Relaxed structures: CuSe

In CuSe, every Se atom was replaced by O or Te. Each began in the structure of CuSe, and the atoms and the lattice relaxed within its symmetry.

CuSe (P63/mmc), unstable to distortion according to a learned potential, relaxed in revPBE (SIESTA):
{"group": "P6_3/mmc", "cell": {"a": 4.107, "c": 17.719}, "sites": [["Cu", "2d", "1/3", "2/3", 0.75], ["Cu", "4f", "1/3", "2/3", 0.108], ["Se", "2c", "1/3", "2/3", 0.25], ["Se", "4e", 0, 0, 0.0703]]}

CuO (P63/mmc), unstable to distortion according to a learned potential, relaxed in r2SCAN (VASP):
{"group": "P6_3/mmc", "cell": {"a": 3.18, "c": 17.344}, "sites": [["Cu", "2d", "1/3", "2/3", 0.75], ["Cu", "4f", "1/3", "2/3", 0.093], ["O", "2c", "1/3", "2/3", 0.25], ["O", "4e", 0, 0, 0.0911]]}

CuO (P63/mmc), unstable to distortion according to a learned potential, relaxed in LDA (GPAW):
{"group": "P6_3/mmc", "cell": {"a": 3.155, "c": 16.091}, "sites": [["Cu", "2d", "1/3", "2/3", 0.75], ["Cu", "4f", "1/3", "2/3", 0.0947], ["O", "2c", "1/3", "2/3", 0.25], ["O", "4e", 0, 0, 0.0888]]}

CuTe (P63/mmc), unstable to distortion according to a learned potential, relaxed in r2SCAN (VASP):
{"group": "P6_3/mmc", "cell": {"a": 4.282, "c": 18.85}, "sites": [["Cu", "2d", "1/3", "2/3", 0.75], ["Cu", "4f", "1/3", "2/3", 0.1097], ["Te", "2c", "1/3", "2/3", 0.25], ["Te", "4e", 0, 0, 0.0738]]}

CuTe (P63/mmc), unstable to distortion according to a learned potential, relaxed in LDA (GPAW):
{"group": "P6_3/mmc", "cell": {"a": 4.188, "c": 18.365}, "sites": [["Cu", "2d", "1/3", "2/3", 0.75], ["Cu", "4f", "1/3", "2/3", 0.11], ["Te", "2c", "1/3", "2/3", 0.25], ["Te", "4e", 0, 0, 0.0749]]}

CuTe (P63/mmc), unstable to distortion according to a learned potential, relaxed in revPBE (SIESTA):
{"group": "P6_3/mmc", "cell": {"a": 4.395, "c": 19.115}, "sites": [["Cu", "2d", "1/3", "2/3", 0.75], ["Cu", "4f", "1/3", "2/3", 0.1094], ["Te", "2c", "1/3", "2/3", 0.25], ["Te", "4e", 0, 0, 0.0745]]}
